Relaxed structures: PdSe

In PdSe, every Se atom was replaced by S or Te. Each began in the structure of PdSe, and the atoms and the lattice relaxed within its symmetry.

PdS (P42/m), relaxed in PBEsol (VASP):
{"group": "P4_2/m", "cell": {"a": 6.403, "c": 6.577}, "sites": [["Pd", "2c", 0, 0.5, 0], ["Pd", "2e", 0, 0, 0.25], ["Pd", "4j", 0.2581, 0.5291, 0.5], ["S", "8k", 0.1945, 0.3068, 0.2279]]}

PdTe (P42/m), relaxed in PBEsol (VASP):
{"group": "P4_2/m", "cell": {"a": 7.146, "c": 7.408}, "sites": [["Pd", "2c", 0, 0.5, 0], ["Pd", "2e", 0, 0, 0.25], ["Pd", "4j", 0.2708, 0.5268, 0.5], ["Te", "8k", 0.196, 0.3079, 0.2286]]}

PdTe (P42/m), relaxed in r2SCAN (our DFT code):
{"group": "P4_2/m", "cell": {"a": 7.258, "c": 7.43}, "sites": [["Pd", "2c", 0, 0.5, 0], ["Pd", "2e", 0, 0, 0.25], ["Pd", "4j", 0.2631, 0.5305, 0.5], ["Te", "8k", 0.1936, 0.3079, 0.2286]]}

PdS (P42/m), held on the lattice of PdSe, relaxed in PBEsol (VASP):
{"group": "P4_2/m", "cell": {"a": 6.715, "c": 6.915}, "sites": [["Pd", "2c", 0, 0.5, 0], ["Pd", "2e", 0, 0, 0.25], ["Pd", "4j", 0.2563, 0.5372, 0.5], ["S", "8k", 0.1894, 0.3112, 0.2231]]}

PdS (P42/m), held on the lattice of PdSe, relaxed in r2SCAN (our DFT code):
{"group": "P4_2/m", "cell": {"a": 6.789, "c": 6.958}, "sites": [["Pd", "2c", 0, 0.5, 0], ["Pd", "2e", 0, 0, 0.25], ["Pd", "4j", 0.2561, 0.5407, 0.5], ["S", "8k", 0.1883, 0.312, 0.2241]]}
